Relaxed structures: Zr2Co2Al

Films of Zr2Co2Al with (100) faces were cut to different thicknesses. Each has the bulk's composition, and bare surfaces. Indices refer to the conventional cell of the ordered crystal (P4/mbm). The in-plane lattice was held at the bulk's, and all atoms relaxed.

Zr2Co2Al (P4/mbm), relaxed in r2SCAN+rVV10:
{"group": "P4/mbm", "cell": {"a": 6.909, "c": 3.306}, "sites": [["Al", "2b", 0, 0, 0.5], ["Co", "4h", 0.1291, 0.3709, 0.5], ["Zr", "4g", 0.1729, 0.6729, 0]]}

The (100) surface of Zr2Co2Al (P4/mbm), 3.4 Å film, relaxed in r2SCAN:
5
Lattice="6.9253 0 0 0 3.3158 0 0 0 15.3939" pbc="T T F"
Zr 4.377 0 6.498
Co 2.294 1.658 7.225
Al 0 1.658 7.697
Co 4.631 1.658 8.168
Zr 2.548 0 8.896

The (100) surface of Zr2Co2Al (P4/mbm), 3.4 Å film, relaxed in PBEsol:
5
Lattice="6.8548 0 0 0 3.3162 0 0 0 15.3939" pbc="T T F"
Zr 4.356 0 6.519
Co 2.287 1.658 7.199
Al 0 1.658 7.697
Co 4.568 1.658 8.195
Zr 2.498 0 8.875

The (100) surface of Zr2Co2Al (P4/mbm), 3.4 Å film, relaxed in r2SCAN+rVV10:
5
Lattice="6.9088 0 0 0 3.3061 0 0 0 15.3939" pbc="T T F"
Zr 4.368 0 6.499
Co 2.293 1.653 7.215
Al 0 1.653 7.697
Co 4.616 1.653 8.179
Zr 2.54 0 8.895

The (100) surface of Zr2Co2Al (P4/mbm), 6.9 Å film, relaxed in r2SCAN:
10
Lattice="6.9253 0 0 0 3.3158 0 0 0 18.8221" pbc="T T F"
Zr 4.51 0 6.606
Co 2.515 1.658 6.823
Al 0.032 1.658 7.787
Co 4.49 1.658 8.415
Zr 2.305 0 8.824
Zr 5.768 0 9.998
Co 1.027 1.658 10.407
Al 3.495 1.658 11.035
Co 5.977 1.658 11.999
Zr 1.047 0 12.216

The (100) surface of Zr2Co2Al (P4/mbm), 6.9 Å film, relaxed in PBEsol:
10
Lattice="6.8548 0 0 0 3.3162 0 0 0 18.8221" pbc="T T F"
Zr 4.449 0 6.625
Co 2.488 1.658 6.858
Al 0.041 1.658 7.786
Co 4.449 1.658 8.426
Zr 2.283 0 8.846
Zr 5.711 0 9.976
Co 1.021 1.658 10.397
Al 3.468 1.658 11.036
Co 5.916 1.658 11.964
Zr 1.021 0 12.197

The (100) surface of Zr2Co2Al (P4/mbm), 6.9 Å film, relaxed in r2SCAN+rVV10:
10
Lattice="6.9088 0 0 0 3.3061 0 0 0 18.8221" pbc="T T F"
Zr 4.5 0 6.605
Co 2.509 1.653 6.824
Al 0.032 1.653 7.784
Co 4.476 1.653 8.419
Zr 2.301 0 8.826
Zr 5.756 0 9.996
Co 1.022 1.653 10.403
Al 3.486 1.653 11.038
Co 5.963 1.653 11.998
Zr 1.045 0 12.218

The (100) surface of Zr2Co2Al (P4/mbm), 10.3 Å film, relaxed in r2SCAN:
15
Lattice="6.9253 0 0 0 3.3158 0 0 0 22.2504" pbc="T T F"
Zr 4.347 0 6.525
Co 2.394 1.658 6.833
Al 6.89 1.658 7.751
Co 4.453 1.658 8.338
Zr 2.312 0 8.889
Zr 5.682 0 9.989
Co 0.873 1.658 10.189
Al 3.463 1.658 11.125
Co 6.052 1.658 12.061
Zr 1.243 0 12.262
Zr 4.613 0 13.361
Co 2.472 1.658 13.912
Al 0.035 1.658 14.5
Co 4.531 1.658 15.418
Zr 2.578 0 15.725

The (100) surface of Zr2Co2Al (P4/mbm), 10.3 Å film, relaxed in PBEsol:
15
Lattice="6.8548 0 0 0 3.3162 0 0 0 22.2504" pbc="T T F"
Zr 4.307 0 6.573
Co 2.384 1.658 6.875
Al 6.828 1.658 7.775
Co 4.405 1.658 8.382
Zr 2.279 0 8.914
Zr 5.618 0 9.994
Co 0.862 1.658 10.212
Al 3.427 1.658 11.125
Co 5.993 1.658 12.038
Zr 1.237 0 12.257
Zr 4.575 0 13.337
Co 2.45 1.658 13.868
Al 0.027 1.658 14.476
Co 4.47 1.658 15.375
Zr 2.547 0 15.677

The (100) surface of Zr2Co2Al (P4/mbm), 10.3 Å film, relaxed in r2SCAN+rVV10:
15
Lattice="6.9088 0 0 0 3.3061 0 0 0 22.2504" pbc="T T F"
Zr 4.341 0 6.53
Co 2.388 1.653 6.838
Al 6.873 1.653 7.752
Co 4.44 1.653 8.348
Zr 2.308 0 8.895
Zr 5.668 0 9.991
Co 0.869 1.653 10.19
Al 3.454 1.653 11.125
Co 6.04 1.653 12.061
Zr 1.241 0 12.259
Zr 4.601 0 13.356
Co 2.469 1.653 13.902
Al 0.036 1.653 14.499
Co 4.521 1.653 15.412
Zr 2.568 0 15.72

The (100) surface of Zr2Co2Al (P4/mbm), 13.7 Å film, relaxed in r2SCAN:
20
Lattice="6.9253 0 0 0 3.3158 0 0 0 25.6786" pbc="T T F"
Zr 4.392 0 6.507
Co 2.457 1.658 6.824
Al 0.011 1.658 7.716
Co 4.51 1.658 8.33
Zr 2.353 0 8.87
Zr 5.727 0 9.955
Co 0.91 1.658 10.126
Al 3.495 1.658 11.135
Co 6.076 1.658 12.001
Zr 1.235 0 12.309
Zr 4.698 0 13.37
Co 2.613 1.658 13.677
Al 0.032 1.658 14.544
Co 4.372 1.658 15.553
Zr 2.264 0 15.723
Zr 5.815 0 16.809
Co 1.047 1.658 17.348
Al 3.474 1.658 17.962
Co 5.919 1.658 18.855
Zr 0.929 0 19.171

The (100) surface of Zr2Co2Al (P4/mbm), 13.7 Å film, relaxed in PBEsol:
20
Lattice="6.8548 0 0 0 3.3162 0 0 0 25.6786" pbc="T T F"
Zr 4.355 0 6.581
Co 2.442 1.658 6.887
Al 0.015 1.658 7.761
Co 4.453 1.658 8.397
Zr 2.312 0 8.913
Zr 5.665 0 9.977
Co 0.894 1.658 10.183
Al 3.461 1.658 11.145
Co 6.017 1.658 12.004
Zr 1.232 0 12.321
Zr 4.659 0 13.358
Co 2.589 1.658 13.674
Al 0.034 1.658 14.533
Co 4.322 1.658 15.495
Zr 2.238 0 15.702
Zr 5.739 0 16.766
Co 1.026 1.658 17.281
Al 3.442 1.658 17.918
Co 5.87 1.658 18.792
Zr 0.927 0 19.097

The (100) surface of Zr2Co2Al (P4/mbm), 13.7 Å film, relaxed in r2SCAN+rVV10:
20
Lattice="6.9088 0 0 0 3.3061 0 0 0 25.6786" pbc="T T F"
Zr 4.382 0 6.515
Co 2.45 1.653 6.836
Al 0.01 1.653 7.721
Co 4.496 1.653 8.345
Zr 2.349 0 8.88
Zr 5.713 0 9.962
Co 0.904 1.653 10.13
Al 3.488 1.653 11.138
Co 6.064 1.653 12.005
Zr 1.233 0 12.31
Zr 4.687 0 13.369
Co 2.61 1.653 13.674
Al 0.034 1.653 14.54
Co 4.359 1.653 15.549
Zr 2.259 0 15.717
Zr 5.803 0 16.798
Co 1.042 1.653 17.334
Al 3.464 1.653 17.958
Co 5.904 1.653 18.843
Zr 0.928 0 19.164
